Relaxed structures: Co5Pt7

One point defect at a time was put into Co5Pt7: Pt-on-Co antisite (site 3 of 5); H interstitial. The perfect cell has 36 atoms. Its lattice was held, and the atoms relaxed.

Co5Pt7 (Cm), spin-polarized, relaxed in PBEsol:
{"group": "Cm", "cell": {"a": 11.308, "b": 3.761, "c": 8.415, "beta": 116.61}, "sites": [["Co", "2a", 0.0002, 0, 0.0007], ["Co", "2a", 0.074, 0, 0.7645], ["Co", "2a", 0.1771, 0, 0.5228], ["Co", "2a", 0.3386, 0.5, 0.5252], ["Co", "2a", 0.4166, 0, 0.7602], ["Pt", "2a", 0.0043, 0.5, 0.5308], ["Pt", "2a", 0.0907, 0.5, 0.2748], ["Pt", "2a", 0.1555, 0.5, 0.0005], ["Pt", "2a", 0.2526, 0, 0.2739], ["Pt", "2a", 0.2568, 0.5, 0.7576], ["Pt", "2a", 0.3385, 0, 0.0084], ["Pt", "2a", 0.4216, 0.5, 0.2681]]}

A neutral Pt-on-Co antisite (site 3 of 5) in Co5Pt7 (Cm), 36-atom cell, spin-polarized, relaxed in PBEsol:
36
Lattice="5.6542 -5.6422 -0.0016 -5.6542 -5.6422 0.0016 3.7666 0 -7.5248" pbc="T T T"
Pt 1.904 -9.422 -7.457
Co 3.771 -7.528 -7.5
Pt 1.91 -5.642 -7.477
Pt 5.525 -5.642 -7.504
Co 3.771 -3.756 -7.5
Pt 1.904 -1.863 -7.457
Pt 3.757 -9.386 -5.495
Pt 1.869 -7.52 -5.518
Pt 5.592 -7.524 -5.462
Pt -0.041 -5.642 -5.519
Pt 3.755 -5.642 -5.459
Pt 7.503 -5.642 -5.511
Pt 1.869 -3.764 -5.518
Pt 5.592 -3.761 -5.462
Pt 3.757 -1.898 -5.495
Co -0.018 -7.55 -3.562
Co 3.803 -7.512 -3.6
Pt -1.868 -5.642 -3.551
Co 5.613 -5.642 -3.575
Co 3.803 -3.772 -3.6
Co -0.018 -3.734 -3.562
Pt 1.802 -9.359 -3.524
Pt 1.808 -5.642 -3.543
Pt 1.802 -1.925 -3.524
Co -0.038 -9.427 -1.805
Pt -1.83 -7.588 -1.786
Co 1.72 -7.503 -1.763
Co -3.954 -5.642 -1.782
Co -0.009 -5.642 -1.767
Pt 3.804 -5.642 -1.834
Co 1.72 -3.781 -1.763
Pt -1.83 -3.696 -1.786
Co -0.038 -1.858 -1.805
Pt 1.76 -9.398 -0.011
Co 5.656 -5.642 -0.011
Pt 1.76 -1.886 -0.011

A neutral Pt-on-Co antisite (site 3 of 5) in Co5Pt7 (Cm), 36-atom cell, spin-polarized, relaxed in r2SCAN:
36
Lattice="5.6425 -5.7294 -0.006 -5.6425 -5.7294 0.006 3.7647 0 -7.662" pbc="T T T"
Pt 1.904 -9.559 -7.597
Co 3.773 -7.645 -7.602
Co -1.877 -5.729 -7.647
Pt 1.909 -5.729 -7.595
Pt 5.53 -5.729 -7.646
Co 3.773 -3.814 -7.602
Pt 1.904 -1.9 -7.597
Pt 3.751 -9.541 -5.609
Pt 1.87 -7.637 -5.62
Pt -0.032 -5.729 -5.599
Pt 3.753 -5.729 -5.569
Pt 7.488 -5.729 -5.624
Pt 1.87 -3.822 -5.62
Pt 3.751 -1.918 -5.609
Pt 5.592 -7.644 -5.546
Pt 5.592 -3.814 -5.546
Co 3.802 -7.624 -3.674
Co 5.598 -5.729 -3.666
Co 3.802 -3.835 -3.674
Pt 1.815 -9.489 -3.596
Co -0.011 -7.657 -3.64
Pt -1.869 -5.729 -3.612
Pt 1.821 -5.729 -3.609
Co -0.011 -3.802 -3.64
Pt 1.815 -1.969 -3.596
Co -0.046 -9.576 -1.853
Pt 3.805 -5.729 -1.862
Co -0.046 -1.883 -1.853
Pt -1.818 -7.693 -1.816
Co 1.689 -7.619 -1.779
Co -3.946 -5.729 -1.829
Co -0.03 -5.729 -1.796
Pt -1.818 -3.766 -1.816
Co 1.689 -3.84 -1.779
Pt 1.761 -9.553 -0.019
Pt 1.761 -1.906 -0.019

A neutral H interstitial in Co5Pt7 (Cm), 36-atom cell, spin-polarized, relaxed in PBEsol:
37
Lattice="5.6542 -5.6422 -0.0016 -5.6542 -5.6422 0.0016 3.7666 0 -7.5248" pbc="T T T"
Pt 1.914 -9.4 -7.455
Pt 5.535 -9.379 -7.51
Co 3.769 -7.523 -7.517
Pt 1.957 -5.642 -7.453
Pt 5.529 -5.642 -7.516
Co 9.367 -5.642 -7.483
Co 3.769 -3.762 -7.517
Pt 1.914 -1.884 -7.455
Pt 5.535 -1.906 -7.51
Pt 1.882 -7.522 -5.496
Pt 5.597 -7.526 -5.461
Pt 7.528 -5.642 -5.502
Pt 1.882 -3.763 -5.496
Pt 5.597 -3.759 -5.461
Pt 3.761 -9.403 -5.442
Pt -0.054 -5.642 -5.412
Pt 3.769 -5.642 -5.447
Pt 3.761 -1.881 -5.442
Co -0.026 -7.527 -3.562
Co 3.813 -7.518 -3.585
Co -1.872 -5.642 -3.57
Co 5.62 -5.642 -3.571
Co -0.026 -3.758 -3.562
Co 3.813 -3.767 -3.585
Pt 1.82 -9.396 -3.527
Pt 1.832 -5.642 -3.521
Pt 1.82 -1.888 -3.527
Co -0.036 -9.397 -1.806
Pt -1.828 -7.527 -1.823
Co 1.729 -7.517 -1.77
Co -3.905 -5.642 -1.826
Co -0.029 -5.642 -1.806
Pt 3.824 -5.642 -1.817
Pt -1.828 -3.758 -1.823
Co 1.729 -3.767 -1.77
Co -0.036 -1.888 -1.806
H -4 -5.642 -0.102

A neutral H interstitial in Co5Pt7 (Cm), 36-atom cell, spin-polarized, relaxed in r2SCAN:
37
Lattice="5.6425 -5.7294 -0.006 -5.6425 -5.7294 0.006 3.7647 0 -7.662" pbc="T T T"
Pt 5.535 -9.539 -7.652
Pt 5.533 -5.729 -7.663
Pt 5.535 -1.92 -7.652
Pt 1.914 -9.543 -7.588
Co 3.774 -7.635 -7.624
Pt 1.969 -5.729 -7.578
Co 9.361 -5.729 -7.611
Co 3.774 -3.824 -7.624
Pt 1.914 -1.916 -7.588
Pt 3.753 -9.548 -5.556
Pt 1.875 -7.636 -5.594
Pt 5.598 -7.644 -5.55
Pt 3.764 -5.729 -5.555
Pt 7.511 -5.729 -5.621
Pt 1.875 -3.823 -5.594
Pt 5.598 -3.815 -5.55
Pt 3.753 -1.91 -5.556
Pt -0.051 -5.729 -5.48
Co -0.03 -7.651 -3.654
Co 3.812 -7.635 -3.652
Co 5.599 -5.729 -3.656
Co -0.03 -3.807 -3.654
Co 3.812 -3.824 -3.652
Pt 1.839 -9.546 -3.603
Co -1.901 -5.729 -3.619
Pt 1.845 -5.729 -3.593
Pt 1.839 -1.912 -3.603
Co -0.044 -9.556 -1.851
Co -0.039 -5.729 -1.855
Co -0.044 -1.903 -1.851
Pt -1.814 -7.641 -1.85
Co 1.705 -7.638 -1.798
Co -3.934 -5.729 -1.849
Pt 3.821 -5.729 -1.846
Pt -1.814 -3.818 -1.85
Co 1.705 -3.821 -1.798
H -3.934 -5.729 -0.074
